Relaxed structures: CuGaS2

The amount of Se in CuGaS2 was varied, by putting it in place of one Ga atom in cells of 40 and 16 atoms. In each cell the atoms and the lattice relaxed.

CuGaS2 (I-42d), relaxed in HISS:
{"group": "I-42d", "cell": {"a": 5.345, "c": 10.467}, "sites": [["Cu", "4a", 0, 0, 0], ["Ga", "4b", 0, 0, 0.5], ["S", "8d", 0.2421, 0.25, 0.625]]}

Se substituting for Ga in CuGaS2 (I-42d), 10% Se, spin-polarized, relaxed in r2SCAN:
40
Lattice="2.6565 8.0055 -5.3258 7.9942 -2.6658 -5.3095 -2.6615 -7.9917 -5.3075" pbc="T T T"
Ga 5.35 -2.65 -13.274
Cu 8.05 -0.028 -13.214
S 3.98 -1.332 -11.976
S 6.686 1.382 -12.008
S 6.657 -3.967 -11.926
Ga 2.634 -2.709 -10.701
Cu 5.367 0.027 -10.711
Cu 5.307 -5.303 -10.62
Ga 7.99 -2.595 -10.613
Ga 7.99 2.673 -10.627
S 1.206 -1.395 -9.458
S 4.119 1.516 -9.519
S 6.636 -6.652 -9.302
S 3.977 -3.959 -9.303
S 6.6 -1.312 -9.272
S 9.299 1.348 -9.274
S 6.68 3.985 -9.266
S 4.04 -9.312 -9.24
Se 3.025 -0.318 -8.383
Ga 2.663 -5.287 -7.966
Cu -0.034 -2.607 -7.993
Ga 7.944 0.01 -7.968
Cu 5.326 2.65 -7.982
Cu 5.325 -2.667 -7.917
S -1.347 -6.629 -6.655
S 1.328 -3.919 -6.673
S 3.959 3.944 -6.68
S 6.667 -4.03 -6.644
S 6.63 1.33 -6.617
S 1.292 1.395 -6.547
S 4.095 -1.487 -6.41
Ga -0.034 -5.238 -5.379
Cu 7.943 -2.631 -5.349
Cu 2.617 2.649 -5.276
Cu 2.629 -2.696 -5.207
Ga 5.341 -0.008 -5.244
S 1.296 -1.313 -3.959
S 4.002 1.349 -3.951
Ga -0.002 -2.687 -2.667
Cu 2.653 0.007 -2.65

Se substituting for Ga in CuGaS2 (I-42d), 10% Se, spin-polarized, relaxed in PBEsol:
40
Lattice="2.6433 7.9479 -5.2979 7.9362 -2.6425 -5.2846 -2.6478 -7.9369 -5.2835" pbc="T T T"
Ga 5.307 -2.626 -13.209
Cu 7.996 -0.02 -13.168
S 6.604 -3.96 -11.868
S 3.949 -1.294 -11.91
S 6.642 1.339 -11.947
Cu 5.327 0.023 -10.651
Cu 5.267 -5.262 -10.567
Ga 2.608 -2.679 -10.636
Ga 7.939 -2.57 -10.574
Ga 7.936 2.653 -10.576
S 4.12 1.504 -9.451
S 1.161 -1.387 -9.396
S 6.563 -6.598 -9.255
S 3.968 -3.932 -9.255
S 4.022 -9.24 -9.203
S 6.536 -1.303 -9.233
S 6.612 3.968 -9.227
Se 3.004 -0.32 -8.321
Ga 2.64 -5.257 -7.924
Cu -0.046 -2.604 -7.945
Cu 5.285 -2.649 -7.894
Ga 7.892 0.011 -7.931
Cu 5.302 2.648 -7.931
S -1.341 -6.612 -6.62
S 6.614 -3.972 -6.616
S 1.312 -3.877 -6.635
S 6.591 1.35 -6.584
S 1.308 1.376 -6.55
S 3.935 3.899 -6.639
S 4.061 -1.485 -6.398
Ga -0.036 -5.211 -5.342
Cu 7.881 -2.606 -5.324
Cu 2.606 2.63 -5.265
Cu 2.604 -2.677 -5.194
Ga 5.302 0.006 -5.22
S 1.323 3.976 -3.95
S 1.313 -1.3 -3.944
S 3.943 1.344 -3.934
Ga 0.001 -2.666 -2.654
Cu 2.635 0.009 -2.636

Se substituting for Ga in CuGaS2 (I-42d), 10% Se, spin-polarized, relaxed in HSE06:
40
Lattice="2.6594 8.0612 -5.3525 8.0497 -2.687 -5.3167 -2.678 -8.0347 -5.3221" pbc="T T T"
Ga 5.375 -2.673 -13.319
Cu 8.095 -0.023 -13.245
S 6.702 -3.968 -11.967
S 3.999 -1.362 -12.022
S 6.715 1.426 -12.04
Cu 5.337 -5.332 -10.65
Ga 2.659 -2.726 -10.747
Cu 5.396 0.023 -10.749
Ga 8.034 2.696 -10.66
Ga 8.032 -2.628 -10.633
S 4.047 1.489 -9.559
S 1.267 -1.355 -9.505
S 6.703 -6.689 -9.32
S 3.978 -3.965 -9.327
S 6.668 -1.314 -9.307
S 9.338 1.361 -9.312
S 6.731 3.993 -9.289
S 4.051 -9.373 -9.245
Se 2.975 -0.261 -8.369
Ga 2.688 -5.317 -7.989
Cu -0.02 -2.613 -8.024
Ga 7.995 0.021 -7.998
Cu 5.332 2.636 -8.012
Cu 5.37 -2.666 -7.927
S -1.362 -6.629 -6.693
S 6.714 -4.078 -6.652
S 1.343 -3.965 -6.693
S 3.975 4.003 -6.712
S 6.665 1.307 -6.636
S 1.299 1.386 -6.569
S 4.119 -1.47 -6.415
Ga -0.051 -5.253 -5.411
Cu 7.989 -2.627 -5.373
Cu 2.646 2.664 -5.293
Cu 2.647 -2.723 -5.205
Ga 5.384 -0.029 -5.25
S 1.275 -1.319 -3.971
S 4.064 1.355 -3.964
Ga -0.006 -2.697 -2.671
Cu 2.678 0.005 -2.663

Se substituting for Ga in CuGaS2 (I-42d), 10% Se, spin-polarized, relaxed in HISS:
40
Lattice="2.6226 8.0039 -5.3432 8.0123 -2.6779 -5.2859 -2.6623 -7.9666 -5.3069" pbc="T T T"
Ga 5.341 -2.667 -13.279
Cu 8.039 -0.02 -13.186
S 3.971 -1.367 -12
S 6.658 1.44 -11.996
S 6.669 -3.933 -11.924
Ga 2.65 -2.713 -10.733
Cu 5.369 0.007 -10.73
Cu 5.301 -5.293 -10.609
Ga 7.979 -2.628 -10.577
Ga 7.979 2.676 -10.619
S 3.934 1.435 -9.558
S 1.277 -1.298 -9.531
S 6.679 -6.643 -9.276
S 3.938 -3.92 -9.295
S 6.639 -1.302 -9.274
S 9.279 1.354 -9.279
S 4.044 -9.31 -9.182
S 6.686 3.927 -9.234
Se 2.881 -0.205 -8.368
Ga 2.677 -5.269 -7.957
Cu 0.001 -2.569 -8.011
Ga 7.946 0.03 -7.972
Cu 5.262 2.558 -7.991
Cu 5.331 -2.624 -7.884
S -1.365 -6.549 -6.697
S 1.339 -3.936 -6.665
S 3.939 3.982 -6.703
S 6.676 -4.066 -6.626
S 6.619 1.271 -6.603
S 1.272 1.389 -6.525
S 4.114 -1.468 -6.337
Ga -0.079 -5.192 -5.417
Cu 7.931 -2.596 -5.368
Cu 2.653 2.643 -5.258
Cu 2.641 -2.716 -5.154
Ga 5.364 -0.064 -5.21
S 1.248 -1.309 -3.953
S 4.07 1.341 -3.941
Ga -0.009 -2.674 -2.656
Cu 2.669 0.002 -2.656

Se substituting for Ga in CuGaS2 (I-42d), 25% Se, relaxed in r2SCAN:
16
Lattice="2.6148 -2.7582 -5.395 2.7114 -2.6545 5.3926 -5.2838 -5.3691 -0.0972" pbc="T T T"
Se -0.532 -7.779 -3.119
Ga 0.045 -2.742 -2.702
Cu -2.611 -5.391 -2.613
S 1.392 -4.09 -1.355
S -1.348 -6.546 -1.133
Ga 2.698 -2.774 0.044
Cu 0.112 -5.36 0.117
S 1.131 -1.599 1.166
S -1.201 -9.423 1.279
S -1.293 -3.998 1.331
S 1.455 -6.756 1.351
Cu 0.006 -2.768 2.713
S -1.196 -6.684 4.003
S 1.416 -4.03 3.989
Cu -2.509 -8.023 5.215
Ga 0.075 -5.372 5.299

Se substituting for Ga in CuGaS2 (I-42d), 25% Se, relaxed in PBEsol:
16
Lattice="2.61 -2.7204 -5.3534 2.6763 -2.6321 5.3436 -5.263 -5.3281 -0.0744" pbc="T T T"
Se -0.521 -7.698 -3.084
Ga 0.042 -2.714 -2.666
Cu -2.613 -5.353 -2.593
S 1.38 -4.072 -1.327
S -1.356 -6.477 -1.114
Cu 0.119 -5.319 0.115
Ga 2.687 -2.747 0.055
S 1.109 -1.561 1.169
S -1.182 -9.351 1.3
S -1.25 -3.965 1.307
S 1.406 -6.71 1.355
Cu -0.007 -2.734 2.696
S -1.25 -6.627 3.943
S 1.387 -3.969 3.968
Cu -2.536 -7.942 5.195
Ga 0.045 -5.338 5.255

Se substituting for Ga in CuGaS2 (I-42d), 25% Se, relaxed in HSE06:
16
Lattice="2.6024 -2.836 -5.3983 2.723 -2.669 5.3769 -5.273 -5.4513 -0.1396" pbc="T T T"
Se -0.545 -7.897 -3.044
Cu -2.644 -5.477 -2.676
Ga 0.051 -2.81 -2.74
S 1.405 -4.139 -1.398
S -1.331 -6.638 -1.203
Cu -5.179 -5.504 -0.232
Ga 2.687 -2.831 0.019
Cu 0.112 -5.409 0.097
S -1.191 -9.575 1.184
S 1.211 -1.627 1.165
S 1.477 -6.846 1.295
S -1.379 -4.051 1.366
Cu 0.041 -2.807 2.709
S -1.19 -6.747 3.944
S 1.443 -4.132 3.962
Ga 0.064 -5.425 5.259
